Tetragonal Ta4TiNbFe2 from first principles

This crystal was built from Ta2NbFe (P4/mmm) by making a 1 + 1 superlattice of Nb and Ti (001) planes.

How was it computed?
PBEsol: plane-wave DFT (VASP), gave the structure
HSE06: hybrid DFT (our DFT code), at the PBEsol geometry

Computing times, on virtual CPUs of a shared AMD EPYC server
Method | k-points | One run
PBEsol (VASP) | 12×12×3 | not given
MGGAC (VASP) | 12×12×3 | not given
r2SCAN (our DFT code) | 12×12×3 | 3 min on 4 CPUs
HSE06 (our DFT code) | 11×11×3 | 61 s on 12 CPUs
PBEsol+DMFT (w2dynamics) | 12×12×4 | not given
One run is the wall time to compute the 8-atom cell from scratch, at fixed geometry with those k-points, plus any analysis of its bands, orbitals and charges, which differs between methods. DMFT's k-points and times are for primitive cells, which can have fewer atoms, and one run covers its bands and all the iterations of its loop.

The anisotropy is the energy with the spins across an axis, as a mean over such directions, less that with them along it. Here that axis is the crystal's main axis of symmetry. It is the spin-orbit part alone, with no dipolar or shape energy, for a perfectly ordered crystal at 0 K, from the magnetic force theorem on a finer k-mesh than the one listed (in the first method, 21×21×5). In tests on 17 metals, PBEsol gave the measured sign for 16, but came within a factor of two for only 10. HSE06 tends to make a metal's bands too wide and its moments too large, so a GGA is often nearer to measurement. The spins were started parallel, and another order may lie lower.

What does the calculation predict?
Property | PBEsol | HSE06
Formation energy (eV/atom) | −0.080 | n/a
Spin moment per atom (μB) | 0.08 | 0.11
Volume per atom (Å³) | 15.48 | n/a
Magnetocrystalline anisotropy (positive for an easy axis), in meV/atom | −0.038 | n/a

It has no band gap in PBEsol, and the states at the Fermi level are mainly Ta d and Fe d. It has none in HSE06 either. With levels on about a quarter more k-points along each axis than its usual fine mesh, PBEsol gives a magnetocrystalline anisotropy (positive for an easy axis) of −0.066 meV/atom. r2SCAN in our DFT code disagrees on the magnetocrystalline anisotropy (positive for an easy axis), giving 0.107 meV/atom. rVV10 in our DFT code disagrees on the magnetocrystalline anisotropy (positive for an easy axis), giving −0.099 meV/atom. The machine-learned potential SevenNet-l3i5 has no result, as it relaxes the crystal to another structure. Dynamical mean-field theory (PBEsol+DMFT in w2dynamics; U = 6.6 eV and J = 0.82 eV on Fe d; U = 3 eV and J = 0.48 eV on Nb d; U = 3.7 eV and J = 0.57 eV on Ti d) describes the paramagnet at 600 K. Such results depend on U and J. The paramagnet is a Fermi liquid. It has a mass enhancement of 1.4 and no large unscreened d moment.

What is known of its stability?
At 0 K, rVV10 in our DFT code finds no imaginary vibration at the zone centre.

Where are the atoms?
data_Ta4TiNbFe2
_symmetry_space_group_name_H-M 'P4/mmm'
_symmetry_Int_Tables_number 123
_cell_length_a 3.102
_cell_length_b 3.102
_cell_length_c 12.868
_cell_angle_alpha 90
_cell_angle_beta 90
_cell_angle_gamma 90
loop_
_atom_site_label
_atom_site_fract_x
_atom_site_fract_y
_atom_site_fract_z
Fe1 0.5 0.5 0.25
Ti1 0.5 0.5 0
Nb1 0.5 0.5 0.5
Ta1 0 0 0.1341
Ta2 0 0 0.3659